Relaxed structures: Ti4O5

Biaxial strain was applied to Ti4O5 in the (001) plane. Positive strain is tensile. The atoms and the rest of the lattice relaxed, so that the only stress is the imposed one.

Ti4O5 (I4/m), relaxed in r2SCAN:
{"group": "I4/m", "cell": {"a": 6.596, "c": 4.143}, "sites": [["O", "2a", 0, 0, 0], ["O", "8h", 0.0916, 0.3104, 0.5], ["Ti", "8h", 0.1084, 0.2834, 0]]}

Ti4O5 (I4/m), relaxed in PBEsol:
{"group": "I4/m", "cell": {"a": 6.545, "c": 4.124}, "sites": [["O", "2a", 0, 0, 0], ["O", "8h", 0.0917, 0.308, 0.5], ["Ti", "8h", 0.1074, 0.2844, 0]]}

Ti4O5 (I4/m), relaxed in HSE06:
{"group": "I4/m", "cell": {"a": 6.568, "c": 4.125}, "sites": [["O", "2a", 0, 0, 0], ["O", "8h", 0.0886, 0.3118, 0.5], ["Ti", "8h", 0.1104, 0.2816, 0]]}

Ti4O5 (I4/m), relaxed in HSE12s:
{"group": "I4/m", "cell": {"a": 6.556, "c": 4.108}, "sites": [["O", "2a", 0, 0, 0], ["O", "8h", 0.0864, 0.3137, 0.5], ["Ti", "8h", 0.1124, 0.2812, 0]]}

Ti4O5 (I4/m), -2% biaxial strain in the (001) plane, relaxed in r2SCAN:
{"group": "I4/m", "cell": {"a": 6.464, "c": 4.179}, "sites": [["O", "2a", 0, 0, 0], ["O", "8h", 0.0904, 0.3058, 0.5], ["Ti", "8h", 0.1077, 0.2854, 0]]}

Ti4O5 (I4/m), -2% biaxial strain in the (001) plane, relaxed in PBEsol:
{"group": "I4/m", "cell": {"a": 6.414, "c": 4.156}, "sites": [["O", "2a", 0, 0, 0], ["O", "8h", 0.0909, 0.3024, 0.5], ["Ti", "8h", 0.1062, 0.2869, 0]]}

Ti4O5 (I4/m), -2% biaxial strain in the (001) plane, relaxed in HSE06:
{"group": "I4/m", "cell": {"a": 6.437, "c": 4.162}, "sites": [["O", "2a", 0, 0, 0], ["O", "8h", 0.0877, 0.3072, 0.5], ["Ti", "8h", 0.1097, 0.2838, 0]]}

Ti4O5 (I4/m), -2% biaxial strain in the (001) plane, relaxed in HSE12s:
{"group": "I4/m", "cell": {"a": 6.424, "c": 4.145}, "sites": [["O", "2a", 0, 0, 0], ["O", "8h", 0.086, 0.309, 0.5], ["Ti", "8h", 0.1115, 0.2834, 0]]}

Ti4O5 (I4/m), -1% biaxial strain in the (001) plane, relaxed in r2SCAN:
{"group": "I4/m", "cell": {"a": 6.53, "c": 4.162}, "sites": [["O", "2a", 0, 0, 0], ["O", "8h", 0.0909, 0.3082, 0.5], ["Ti", "8h", 0.1081, 0.2844, 0]]}

Ti4O5 (I4/m), -1% biaxial strain in the (001) plane, relaxed in PBEsol:
{"group": "I4/m", "cell": {"a": 6.479, "c": 4.141}, "sites": [["O", "2a", 0, 0, 0], ["O", "8h", 0.0913, 0.3054, 0.5], ["Ti", "8h", 0.1069, 0.2857, 0]]}

Ti4O5 (I4/m), -1% biaxial strain in the (001) plane, relaxed in HSE06:
{"group": "I4/m", "cell": {"a": 6.503, "c": 4.143}, "sites": [["O", "2a", 0, 0, 0], ["O", "8h", 0.0881, 0.3096, 0.5], ["Ti", "8h", 0.1102, 0.2827, 0]]}

Ti4O5 (I4/m), -1% biaxial strain in the (001) plane, relaxed in HSE12s:
{"group": "I4/m", "cell": {"a": 6.49, "c": 4.127}, "sites": [["O", "2a", 0, 0, 0], ["O", "8h", 0.0861, 0.3114, 0.5], ["Ti", "8h", 0.112, 0.2824, 0]]}

Ti4O5 (I4/m), +1% biaxial strain in the (001) plane, relaxed in r2SCAN:
{"group": "I4/m", "cell": {"a": 6.662, "c": 4.124}, "sites": [["O", "2a", 0, 0, 0], ["O", "8h", 0.0924, 0.3125, 0.5], ["Ti", "8h", 0.1086, 0.2824, 0]]}

Ti4O5 (I4/m), +1% biaxial strain in the (001) plane, relaxed in PBEsol:
{"group": "I4/m", "cell": {"a": 6.61, "c": 4.106}, "sites": [["O", "2a", 0, 0, 0], ["O", "8h", 0.0925, 0.3104, 0.5], ["Ti", "8h", 0.1077, 0.2834, 0]]}

Ti4O5 (I4/m), +1% biaxial strain in the (001) plane, relaxed in HSE06:
{"group": "I4/m", "cell": {"a": 6.634, "c": 4.106}, "sites": [["O", "2a", 0, 0, 0], ["O", "8h", 0.0892, 0.314, 0.5], ["Ti", "8h", 0.1106, 0.2804, 0]]}

Ti4O5 (I4/m), +1% biaxial strain in the (001) plane, relaxed in HSE12s:
{"group": "I4/m", "cell": {"a": 6.621, "c": 4.089}, "sites": [["O", "2a", 0, 0, 0], ["O", "8h", 0.0869, 0.3159, 0.5], ["Ti", "8h", 0.1126, 0.2801, 0]]}

Ti4O5 (I4/m), +2% biaxial strain in the (001) plane, relaxed in r2SCAN:
{"group": "I4/m", "cell": {"a": 6.728, "c": 4.105}, "sites": [["O", "2a", 0, 0, 0], ["O", "8h", 0.0933, 0.3145, 0.5], ["Ti", "8h", 0.1087, 0.2812, 0]]}

Ti4O5 (I4/m), +2% biaxial strain in the (001) plane, relaxed in PBEsol:
{"group": "I4/m", "cell": {"a": 6.675, "c": 4.089}, "sites": [["O", "2a", 0, 0, 0], ["O", "8h", 0.0932, 0.3126, 0.5], ["Ti", "8h", 0.108, 0.2821, 0]]}

Ti4O5 (I4/m), +2% biaxial strain in the (001) plane, relaxed in HSE06:
{"group": "I4/m", "cell": {"a": 6.7, "c": 4.085}, "sites": [["O", "2a", 0, 0, 0], ["O", "8h", 0.09, 0.3161, 0.5], ["Ti", "8h", 0.1106, 0.2791, 0]]}

Ti4O5 (I4/m), +2% biaxial strain in the (001) plane, relaxed in HSE12s:
{"group": "I4/m", "cell": {"a": 6.687, "c": 4.069}, "sites": [["O", "2a", 0, 0, 0], ["O", "8h", 0.0876, 0.3181, 0.5], ["Ti", "8h", 0.1126, 0.2788, 0]]}

Ti4O5 (I4/m), +2% biaxial strain in the (001) plane, other dimensions held, relaxed in r2SCAN:
{"group": "I4/m", "cell": {"a": 6.728, "c": 4.143}, "sites": [["O", "2a", 0, 0, 0], ["O", "8h", 0.0933, 0.3143, 0.5], ["Ti", "8h", 0.1086, 0.2817, 0]]}

Ti4O5 (I4/m), +2% biaxial strain in the (001) plane, other dimensions held, relaxed in PBEsol:
{"group": "I4/m", "cell": {"a": 6.675, "c": 4.124}, "sites": [["O", "2a", 0, 0, 0], ["O", "8h", 0.0932, 0.3124, 0.5], ["Ti", "8h", 0.1079, 0.2825, 0]]}

Ti4O5 (I4/m), +2% biaxial strain in the (001) plane, other dimensions held, relaxed in HSE06:
{"group": "I4/m", "cell": {"a": 6.7, "c": 4.125}, "sites": [["O", "2a", 0, 0, 0], ["O", "8h", 0.0898, 0.3159, 0.5], ["Ti", "8h", 0.1107, 0.2796, 0]]}

Ti4O5 (I4/m), +2% biaxial strain in the (001) plane, other dimensions held, relaxed in HSE12s:
{"group": "I4/m", "cell": {"a": 6.687, "c": 4.109}, "sites": [["O", "2a", 0, 0, 0], ["O", "8h", 0.0875, 0.3177, 0.5], ["Ti", "8h", 0.1126, 0.2795, 0]]}
